Monoclinic CoPS4 from first principles

CoPS4 was built from MnAsS4 (C2/m) by replacing Mn by Co, then replacing As by P.

We optimised the atoms and lattice with plane-wave r2SCAN+rVV10 in our DFT code, keeping the symmetry. We then ran the hybrid HSE06 (our DFT code) and LMBJ (VASP) on the result. For comparison we relaxed it with rVV10 (our DFT code).

Computing times, on virtual CPUs of a shared AMD EPYC server
Method | k-points | One run
r2SCAN+rVV10 (our DFT code) | 7×4×7 | 30 s on 1 CPU
r2SCAN+rVV10 (VASP) | 7×4×7 | not given
rVV10 (our DFT code) | 7×4×7 | 20 s on 1 CPU
r2SCAN (GPAW) | 7×4×7 | not given
LMBJ (VASP) | 7×4×7 | not given
HSEsol (VASP) | 4×3×4 | not given
HSE06 (our DFT code) | 4×3×4 | 39 s on 1 CPU
HSE06 (VASP) | 4×3×4 | not given
PBEsol+DMFT (w2dynamics) | 12×6×12 | not given
One run is the wall time to compute the 6-atom cell from scratch, at fixed geometry with those k-points, plus any analysis of its bands, orbitals and charges, which differs between methods. DMFT's k-points and times are for primitive cells, which can have fewer atoms, and one run covers its bands and all the iterations of its loop.

The properties listed below are for a state with no moment on Co. The formation energy's elemental references include orthorhombic P and the S8 molecule. LMBJ is a local form of the modified Becke-Johnson model potential for band gaps.

The crystal is monoclinic (C2/m). Its primitive cell in extended XYZ format, in Å:
6
Lattice="0 3.2483 0 -0.8904 0 5.5436 5.7444 -1.6242 -0.1204" pbc="T T T"
S 0.967 0 2.014
S 3.887 1.624 3.41
S 4.399 0 0.64
S 0.455 1.624 4.784
Co 0 0 0
P -0.445 1.624 2.772

Co has 6 S at 2.23 to 2.24 Å; P has 6 S at 2.20 to 2.28 Å.

Band gap (eV): r2SCAN+rVV10 gives 1.09, HSE06 gives 1.36, rVV10 gives 0.78, LMBJ gives 1.32
Formation energy (eV/atom): r2SCAN+rVV10 gives −0.469, rVV10 gives −0.402
Volume per atom (Å³): r2SCAN+rVV10 gives 17.18, rVV10 gives 17.63
Bulk modulus (GPa): rVV10 gives 50
Harmonic-mean electron mass (m_e): r2SCAN+rVV10 gives 2.092, LMBJ gives 1.449
Harmonic-mean hole mass (m_e): r2SCAN+rVV10 gives 0.72, rVV10 gives 1.19, LMBJ gives 0.73

In r2SCAN+rVV10 the gap is indirect; the valence edge is mainly S p; the conduction edge is mainly S p and Co d. Dynamical mean-field theory (PBEsol+DMFT in w2dynamics; U = 7.3 eV and J = 0.88 eV on Co d; a static U of 2 eV on P p and 3 eV on S p) describes the paramagnet at 600 K. Such results depend on U and J, and a gap is typically 0.6 eV off. The paramagnet is an insulator, whose states are 45% Co d just below the gap and 38% just above. It has a gap of about 1.1 eV and no large unscreened d moment.

At 0 K, r2SCAN+rVV10 finds no imaginary vibration at the zone centre.